Relaxed structures: Mg3Se2Te

Films of Mg3Se2Te with (010) faces were cut to different thicknesses. Each has the bulk's composition, and bare surfaces. Indices refer to the conventional cell of the ordered crystal (Cc). On the cubic axes of the simpler crystal in which Se and Te aren't told apart, (010) is of the type {110}. The in-plane lattice was held at the bulk's, and all atoms relaxed.

The (010) surface of Mg3Se2Te (Cc), 6.5 Å film, relaxed in HSE06:
12
Lattice="7.4818 -0.0019 0 -2.4756 7.0705 0 0 0 17.341" pbc="T T F"
Te 0.007 2.79 6.222
Se 2.573 6.28 6.538
Mg 7.317 0.174 6.918
Mg 2.416 3.82 6.919
Mg 3.865 0.051 8.664
Se 3.893 2.686 8.671
Mg -1.114 3.587 8.677
Se -1.086 6.222 8.67
Mg -0.087 0.285 10.422
Mg 2.338 3.71 10.423
Se 0.069 2.746 10.803
Te 2.51 6.324 11.119

The (010) surface of Mg3Se2Te (Cc), 6.5 Å film, relaxed in PBEsol:
12
Lattice="7.4564 -0.0001 0 -2.4655 7.048 0 0 0 17.341" pbc="T T F"
Te -0.003 2.789 6.22
Se 2.554 6.269 6.513
Mg 7.288 0.176 6.935
Mg 2.406 3.812 6.935
Mg 3.867 0.041 8.658
Se 3.893 2.67 8.671
Mg -1.094 3.565 8.683
Se -1.068 6.194 8.67
Mg -0.089 0.288 10.406
Mg 2.327 3.7 10.406
Se 0.059 2.745 10.828
Te 2.493 6.313 11.121

The (010) surface of Mg3Se2Te (Cc), 6.5 Å film, relaxed in r2SCAN:
12
Lattice="7.478 -0.0029 0 -2.4753 7.0672 0 0 0 17.341" pbc="T T F"
Te 0.005 2.789 6.21
Se 2.572 6.275 6.551
Mg 7.316 0.173 6.914
Mg 2.415 3.815 6.914
Mg 3.861 0.052 8.672
Se 3.889 2.685 8.671
Mg -1.116 3.587 8.669
Se -1.087 6.22 8.67
Mg -0.086 0.283 10.427
Mg 2.339 3.708 10.427
Se 0.07 2.743 10.79
Te 2.507 6.322 11.131

The (010) surface of Mg3Se2Te (Cc), 13.0 Å film, relaxed in HSE06:
24
Lattice="7.4818 -0.0019 0 -2.4756 7.0705 0 0 0 23.8181" pbc="T T F"
Te -0.021 2.822 6.284
Se 2.511 6.313 6.396
Mg 7.193 0.223 7.006
Mg 2.329 3.921 7.079
Mg 3.739 0.143 8.421
Se 3.842 2.726 8.74
Mg -1.186 3.641 8.658
Se -1.142 6.258 8.659
Te 2.574 6.263 10.727
Mg 0.171 0.152 10.761
Se 0.097 2.737 10.774
Mg 2.595 3.476 10.897
Mg -1.146 3.477 12.921
Se 3.838 2.736 13.044
Mg 3.912 0.151 13.057
Te -1.167 6.264 13.092
Se 0.101 2.727 15.078
Mg 2.555 3.64 15.16
Se 2.599 6.257 15.159
Mg -0.002 0.144 15.397
Mg 6.07 3.92 16.739
Mg 3.452 0.224 16.812
Se -1.23 6.314 17.422
Te 3.72 2.821 17.534

The (010) surface of Mg3Se2Te (Cc), 13.0 Å film, relaxed in PBEsol:
24
Lattice="7.4564 -0.0001 0 -2.4655 7.048 0 0 0 23.8181" pbc="T T F"
Te -0.024 2.818 6.293
Se 2.49 6.303 6.379
Mg 7.146 0.233 7.06
Mg 2.308 3.93 7.134
Mg 3.722 0.147 8.41
Mg -1.172 3.623 8.667
Se -1.131 6.23 8.682
Se 3.84 2.715 8.76
Te 2.569 6.238 10.706
Mg 0.181 0.143 10.78
Se 0.107 2.723 10.772
Mg 2.595 3.458 10.909
Mg -1.133 3.458 12.91
Mg 3.909 0.143 13.038
Se 3.835 2.723 13.046
Te -1.159 6.238 13.112
Se 0.112 2.715 15.058
Se 2.597 6.23 15.137
Mg 2.556 3.623 15.151
Mg -0.006 0.147 15.408
Mg 6.036 3.929 16.685
Mg 3.418 0.233 16.758
Se -1.238 6.304 17.439
Te 3.704 2.818 17.525

The (010) surface of Mg3Se2Te (Cc), 13.0 Å film, relaxed in r2SCAN:
24
Lattice="7.478 -0.0029 0 -2.4753 7.0672 0 0 0 23.8181" pbc="T T F"
Te -0.023 2.821 6.282
Se 2.51 6.309 6.402
Mg 7.194 0.219 6.997
Mg 2.331 3.916 7.072
Mg 3.737 0.143 8.425
Se 3.839 2.725 8.741
Mg -1.187 3.641 8.66
Se -1.143 6.256 8.657
Te 2.57 6.26 10.732
Mg 0.17 0.154 10.756
Se 0.095 2.737 10.774
Mg 2.591 3.474 10.898
Mg -1.148 3.475 12.92
Se 3.834 2.736 13.044
Mg 3.909 0.152 13.062
Te -1.169 6.262 13.086
Se 0.1 2.726 15.077
Mg 2.552 3.639 15.158
Se 2.596 6.254 15.161
Mg -0.002 0.144 15.393
Mg 6.07 3.914 16.746
Mg 3.455 0.22 16.821
Se -1.229 6.31 17.416
Te 3.716 2.82 17.537

The (010) surface of Mg3Se2Te (Cc), 19.4 Å film, relaxed in HSE06:
36
Lattice="7.4818 -0.0019 0 -2.4756 7.0705 0 0 0 30.2952" pbc="T T F"
Te -0.055 2.842 6.268
Se 2.483 6.335 6.403
Mg 7.171 0.242 6.99
Mg 2.302 3.933 7.044
Mg 3.719 0.155 8.439
Mg -1.212 3.66 8.649
Se -1.169 6.277 8.646
Se 3.816 2.744 8.706
Mg 0.138 0.175 10.739
Se 0.064 2.758 10.769
Mg 2.561 3.499 10.846
Te 2.54 6.29 10.762
Mg -1.174 3.492 12.935
Se 3.82 2.747 12.972
Te -1.17 6.269 13.047
Mg 3.89 0.174 13.125
Mg 2.505 3.683 14.997
Se 0.081 2.74 15.076
Se 2.584 6.274 15.219
Mg 0.002 0.148 15.298
Te 3.808 2.733 17.249
Mg -1.089 3.71 17.17
Se -1.158 6.283 17.323
Mg 1.329 7.026 17.36
Mg -2.418 7.036 19.449
Te 0.037 2.755 19.533
Se 2.568 6.292 19.526
Mg 2.641 3.709 19.556
Mg 3.766 0.124 21.646
Se 3.81 2.74 21.649
Se -1.163 6.28 21.59
Mg -1.26 3.691 21.856
Mg 7.281 0.397 23.251
Mg 2.192 3.778 23.305
Se -0.021 2.801 23.893
Te 2.448 6.376 24.027

The (010) surface of Mg3Se2Te (Cc), 19.4 Å film, relaxed in PBEsol:
36
Lattice="7.4564 -0.0001 0 -2.4655 7.048 0 0 0 30.2952" pbc="T T F"
Te -0.065 2.842 6.286
Se 2.458 6.328 6.397
Mg 7.124 0.254 7.046
Mg 2.279 3.94 7.102
Mg 3.703 0.158 8.444
Se 3.811 2.734 8.731
Mg -1.202 3.645 8.671
Se -1.16 6.251 8.671
Mg 0.144 0.17 10.758
Se 0.07 2.747 10.781
Te 2.532 6.269 10.762
Mg 2.558 3.485 10.863
Mg -1.163 3.474 12.941
Se 3.815 2.736 12.978
Mg 3.886 0.169 13.129
Te -1.159 6.243 13.059
Mg 2.501 3.67 14.993
Se 0.088 2.727 15.076
Se 2.584 6.251 15.219
Mg 0.006 0.146 15.303
Te 3.802 2.719 17.236
Mg -1.075 3.693 17.167
Se -1.146 6.26 17.317
Mg 1.333 6.998 17.355
Mg -2.403 7.009 19.433
Te 0.037 2.745 19.534
Mg 2.639 3.694 19.538
Se 2.565 6.271 19.514
Mg 3.759 0.12 21.625
Se 3.801 2.727 21.625
Se -1.15 6.258 21.564
Mg -1.258 3.682 21.851
Mg 7.239 0.416 23.193
Mg 2.163 3.778 23.249
Se -0.038 2.804 23.898
Te 2.431 6.366 24.009

The (010) surface of Mg3Se2Te (Cc), 19.4 Å film, relaxed in r2SCAN:
36
Lattice="7.478 -0.0029 0 -2.4753 7.0672 0 0 0 30.2952" pbc="T T F"
Te -0.056 2.84 6.267
Se 2.483 6.33 6.412
Mg 7.173 0.238 6.985
Mg 2.305 3.927 7.039
Mg 3.718 0.154 8.446
Se -1.169 6.274 8.648
Se 3.813 2.742 8.708
Mg -1.213 3.659 8.652
Mg 0.138 0.175 10.74
Se 0.063 2.757 10.77
Mg 2.558 3.496 10.847
Te 2.537 6.287 10.77
Mg -1.176 3.49 12.933
Se 3.817 2.746 12.972
Te -1.172 6.267 13.05
Mg 3.887 0.175 13.132
Mg 2.5 3.683 14.994
Se 0.079 2.739 15.073
Se 2.58 6.271 15.223
Mg -0.001 0.15 15.301
Te 3.804 2.732 17.246
Mg -1.089 3.711 17.164
Se -1.16 6.281 17.323
Mg 1.326 7.022 17.362
Mg -2.419 7.032 19.448
Te 0.036 2.754 19.526
Se 2.564 6.289 19.526
Mg 2.64 3.707 19.555
Mg 3.764 0.124 21.643
Se 3.808 2.739 21.647
Se -1.163 6.277 21.587
Mg -1.259 3.689 21.85
Mg 7.282 0.392 23.256
Mg 2.196 3.773 23.31
Se -0.018 2.798 23.883
Te 2.446 6.373 24.028
